Relaxed structures: Nb3Ge

The amount of Mg in Nb3Ge was varied, by putting it in place of one Nb atom in cells of 32, 16 and 8 atoms. In each cell the atoms and the lattice relaxed.

Nb3Ge (Pm-3n), relaxed in r2SCAN+D3(BJ) (our DFT code):
{"group": "Pm-3n", "cell": {"a": 5.118}, "sites": [["Ge", "2a", 0, 0, 0], ["Nb", "6c", 0, 0.5, 0.25]]}

Nb3Ge (Pm-3n), relaxed in AM05 (SIESTA):
{"group": "Pm-3n", "cell": {"a": 5.112}, "sites": [["Ge", "2a", 0, 0, 0], ["Nb", "6c", 0, 0.5, 0.25]]}

Mg substituting for Nb in Nb3Ge (Pm-3n), 4.17% Mg, relaxed in r2SCAN (our DFT code):
{"group": "I-4m2", "cell": {"a": 10.283, "c": 10.343}, "sites": [["Ge", "8i", 0, 0.2463, 0.88], ["Ge", "8i", 0, 0.2476, 0.3742], ["Mg", "2d", 0, 0.5, 0.75], ["Nb", "2a", 0, 0, 0], ["Nb", "2b", 0, 0, 0.5], ["Nb", "2c", 0, 0.5, 0.25], ["Nb", "4e", 0, 0, 0.2485], ["Nb", "4f", 0, 0.5, 0.0093], ["Nb", "16j", 0.1244, 0.2486, 0.6213], ["Nb", "16j", 0.1268, 0.249, 0.1266]]}

Mg substituting for Nb in Nb3Ge (Pm-3n), 4.17% Mg, relaxed in PBEsol (our DFT code):
{"group": "I-4m2", "cell": {"a": 10.202, "c": 10.262}, "sites": [["Ge", "8i", 0, 0.2463, 0.88], ["Ge", "8i", 0, 0.2478, 0.3741], ["Mg", "2d", 0, 0.5, 0.75], ["Nb", "2a", 0, 0, 0], ["Nb", "2b", 0, 0, 0.5], ["Nb", "2c", 0, 0.5, 0.25], ["Nb", "4e", 0, 0, 0.2483], ["Nb", "4f", 0, 0.5, 0.0093], ["Nb", "16j", 0.124, 0.2489, 0.6217], ["Nb", "16j", 0.1266, 0.2489, 0.1265]]}

Mg substituting for Nb in Nb3Ge (Pm-3n), 4.17% Mg, relaxed in r2SCAN+D3(BJ) (our DFT code):
{"group": "I-4m2", "cell": {"a": 10.226, "c": 10.285}, "sites": [["Ge", "8i", 0, 0.2469, 0.8798], ["Ge", "8i", 0, 0.2476, 0.3741], ["Mg", "2d", 0, 0.5, 0.75], ["Nb", "2a", 0, 0, 0], ["Nb", "2b", 0, 0, 0.5], ["Nb", "2c", 0, 0.5, 0.25], ["Nb", "4e", 0, 0, 0.2483], ["Nb", "4f", 0, 0.5, 0.009], ["Nb", "16j", 0.1242, 0.2488, 0.6214], ["Nb", "16j", 0.127, 0.2489, 0.1266]]}

Mg substituting for Nb in Nb3Ge (Pm-3n), 4.17% Mg, relaxed in HISS (our DFT code):
{"group": "I-4m2", "cell": {"a": 10.24, "c": 10.277}, "sites": [["Ge", "8i", 0, 0.2447, 0.8811], ["Ge", "8i", 0, 0.2469, 0.3747], ["Mg", "2d", 0, 0.5, 0.75], ["Nb", "2a", 0, 0, 0], ["Nb", "2b", 0, 0, 0.5], ["Nb", "2c", 0, 0.5, 0.25], ["Nb", "4e", 0, 0, 0.2493], ["Nb", "4f", 0, 0.5, 0.0098], ["Nb", "16j", 0.125, 0.2482, 0.6209], ["Nb", "16j", 0.1273, 0.2494, 0.127]]}

Mg substituting for Nb in Nb3Ge (Pm-3n), 4.17% Mg, relaxed in HSE06 (our DFT code):
{"group": "I-4m2", "cell": {"a": 10.251, "c": 10.302}, "sites": [["Ge", "8i", 0, 0.2452, 0.8812], ["Ge", "8i", 0, 0.2469, 0.3744], ["Mg", "2d", 0, 0.5, 0.75], ["Nb", "2a", 0, 0, 0], ["Nb", "2b", 0, 0, 0.5], ["Nb", "2c", 0, 0.5, 0.25], ["Nb", "4e", 0, 0, 0.2487], ["Nb", "4f", 0, 0.5, 0.0103], ["Nb", "16j", 0.1247, 0.2484, 0.6207], ["Nb", "16j", 0.1275, 0.2492, 0.1272]]}

Mg substituting for Nb in Nb3Ge (Pm-3n), 8.33% Mg, relaxed in r2SCAN (our DFT code):
{"group": "I-42m", "cell": {"a": 7.276, "c": 10.36}, "sites": [["Ge", "8i", 0.2494, 0.2494, 0.6273], ["Mg", "2a", 0, 0, 0], ["Nb", "2b", 0, 0, 0.5], ["Nb", "4e", 0, 0, 0.2591], ["Nb", "16j", 0.1222, 0.3741, 0.3728]]}

Mg substituting for Nb in Nb3Ge (Pm-3n), 8.33% Mg, relaxed in PBEsol (our DFT code):
{"group": "I-42m", "cell": {"a": 7.216, "c": 10.285}, "sites": [["Ge", "8i", 0.2491, 0.2491, 0.6274], ["Mg", "2a", 0, 0, 0], ["Nb", "2b", 0, 0, 0.5], ["Nb", "4e", 0, 0, 0.2589], ["Nb", "16j", 0.1228, 0.3742, 0.373]]}

Mg substituting for Nb in Nb3Ge (Pm-3n), 8.33% Mg, relaxed in r2SCAN+D3(BJ) (our DFT code):
{"group": "I-42m", "cell": {"a": 7.234, "c": 10.299}, "sites": [["Ge", "8i", 0.2497, 0.2497, 0.6272], ["Mg", "2a", 0, 0, 0], ["Nb", "2b", 0, 0, 0.5], ["Nb", "4e", 0, 0, 0.2588], ["Nb", "16j", 0.1225, 0.3744, 0.373]]}

Mg substituting for Nb in Nb3Ge (Pm-3n), 8.33% Mg, relaxed in HISS (our DFT code):
{"group": "I-42m", "cell": {"a": 7.249, "c": 10.291}, "sites": [["Ge", "8i", 0.2484, 0.2484, 0.6284], ["Mg", "2a", 0, 0, 0], ["Nb", "2b", 0, 0, 0.5], ["Nb", "4e", 0, 0, 0.2588], ["Nb", "16j", 0.1216, 0.3738, 0.3725]]}

Mg substituting for Nb in Nb3Ge (Pm-3n), 8.33% Mg, relaxed in HSE06 (our DFT code):
{"group": "I-42m", "cell": {"a": 7.256, "c": 10.315}, "sites": [["Ge", "8i", 0.2488, 0.2488, 0.6281], ["Mg", "2a", 0, 0, 0], ["Nb", "2b", 0, 0, 0.5], ["Nb", "4e", 0, 0, 0.2593], ["Nb", "16j", 0.1218, 0.3742, 0.3726]]}

Mg substituting for Nb in Nb3Ge (Pm-3n), 16.7% Mg, relaxed in r2SCAN (our DFT code):
{"group": "P-4m2", "cell": {"a": 5.107, "c": 5.298}, "sites": [["Ge", "2g", 0, 0.5, 0.2566], ["Mg", "1a", 0, 0, 0], ["Nb", "1d", 0, 0, 0.5], ["Nb", "4k", 0.2486, 0.5, 0.7367]]}

Mg substituting for Nb in Nb3Ge (Pm-3n), 16.7% Mg, relaxed in PBEsol (our DFT code):
{"group": "P-4m2", "cell": {"a": 5.069, "c": 5.258}, "sites": [["Ge", "2g", 0, 0.5, 0.2578], ["Mg", "1a", 0, 0, 0], ["Nb", "1d", 0, 0, 0.5], ["Nb", "4k", 0.2486, 0.5, 0.7376]]}

Mg substituting for Nb in Nb3Ge (Pm-3n), 16.7% Mg, relaxed in optB88-vdW (VASP):
{"group": "P-4m2", "cell": {"a": 5.122, "c": 5.301}, "sites": [["Ge", "2g", 0, 0.5, 0.255], ["Mg", "1a", 0, 0, 0], ["Nb", "1d", 0, 0, 0.5], ["Nb", "4k", 0.2484, 0.5, 0.7369]]}

Mg substituting for Nb in Nb3Ge (Pm-3n), 16.7% Mg, relaxed in r2SCAN+D3(BJ) (our DFT code):
{"group": "P-4m2", "cell": {"a": 5.08, "c": 5.261}, "sites": [["Ge", "2g", 0, 0.5, 0.2558], ["Mg", "1a", 0, 0, 0], ["Nb", "1d", 0, 0, 0.5], ["Nb", "4k", 0.2486, 0.5, 0.7375]]}

Mg substituting for Nb in Nb3Ge (Pm-3n), 16.7% Mg, relaxed in HISS (our DFT code):
{"group": "P-4m2", "cell": {"a": 5.084, "c": 5.268}, "sites": [["Ge", "2g", 0, 0.5, 0.2588], ["Mg", "1a", 0, 0, 0], ["Nb", "1d", 0, 0, 0.5], ["Nb", "4k", 0.2486, 0.5, 0.7359]]}

Mg substituting for Nb in Nb3Ge (Pm-3n), 16.7% Mg, relaxed in HSE06 (our DFT code):
{"group": "P-4m2", "cell": {"a": 5.09, "c": 5.285}, "sites": [["Ge", "2g", 0, 0.5, 0.2581], ["Mg", "1a", 0, 0, 0], ["Nb", "1d", 0, 0, 0.5], ["Nb", "4k", 0.2484, 0.5, 0.7356]]}

Mg substituting for Nb in Nb3Ge (Pm-3n), 16.7% Mg, relaxed in AM05 (SIESTA):
{"group": "P-4m2", "cell": {"a": 5.079, "c": 5.26}, "sites": [["Ge", "2g", 0, 0.5, 0.2572], ["Mg", "1a", 0, 0, 0], ["Nb", "1d", 0, 0, 0.5], ["Nb", "4k", 0.2487, 0.5, 0.7379]]}
